Computed properties of CdZnAlGa3O8 (R3m)

This crystal was derived from CdZnIn4O8 (F-43m; itself made from ZnIn2O4 by substitution) by replacing In by Ga, then replacing 25% of the Ga by Al in an ordered pattern.

The geometry is from PBEsol (Quantum ESPRESSO, 50 Ry cutoff) under symmetry constraints. Single-point runs followed with the hybrid PBE0@PBE (GPAW). Values from the machine-learned potential MACE-MPA-0 follow a separate relaxation.

Computing times, on virtual CPUs of a shared server
Method | k-points | One run
PBEsol (Quantum ESPRESSO) | 6×6×6 | 2.5 min on 8 CPUs
LAK (VASP) | 6×6×6 | not given
PBE0@PBE (GPAW) | 3×3×3 | not given
MACE-MPA-0 | n/a | under 1 s on 1 CPU
One run is the wall time to compute the 14-atom cell from scratch, at fixed geometry with those k-points, plus any analysis of its bands, orbitals and charges, which differs between methods.

Property | Method and value
Band gap (eV) | PBEsol gives 2.27, PBE0@PBE gives 4.64
Formation energy (eV/atom) | PBEsol gives −1.977, MACE-MPA-0 gives −2.053
Volume per atom (Å³) | PBEsol gives 10.71, MACE-MPA-0 gives 11.09
Bulk modulus (GPa) | MACE-MPA-0 gives 161
Harmonic-mean electron mass (m_e) | PBEsol gives 0.243

In PBEsol the gap is direct; the valence edge is mainly O p.

At 0 K, MACE-MPA-0 finds no imaginary vibration at the zone centre. Its PBEsol energy of mixing from CdZnGa4O8 and CdZnAl4O8 in the F-43m structure is +4 meV/atom.

data_CdZnAlGa3O8
_symmetry_space_group_name_H-M 'R3m'
_symmetry_Int_Tables_number 160
_cell_length_a 5.989
_cell_length_b 5.989
_cell_length_c 14.482
_cell_angle_alpha 90
_cell_angle_beta 90
_cell_angle_gamma 120
loop_
_atom_site_label
_atom_site_fract_x
_atom_site_fract_y
_atom_site_fract_z
O1 0.37 0.185 0.2929
O2 0 0 0.1131
O3 0 0 0.6424
O4 0.5262 0.0525 0.1225
Zn1 0 0 0.2507
Cd1 0 0 0.4975
Al1 0 0 0.8748
Ga1 0.3339 0.167 0.0418

Al has 6 O at 1.91 to 1.97 Å; Zn has 4 O at 1.99 to 2.01 Å; Cd has 4 O at 2.09 to 2.10 Å.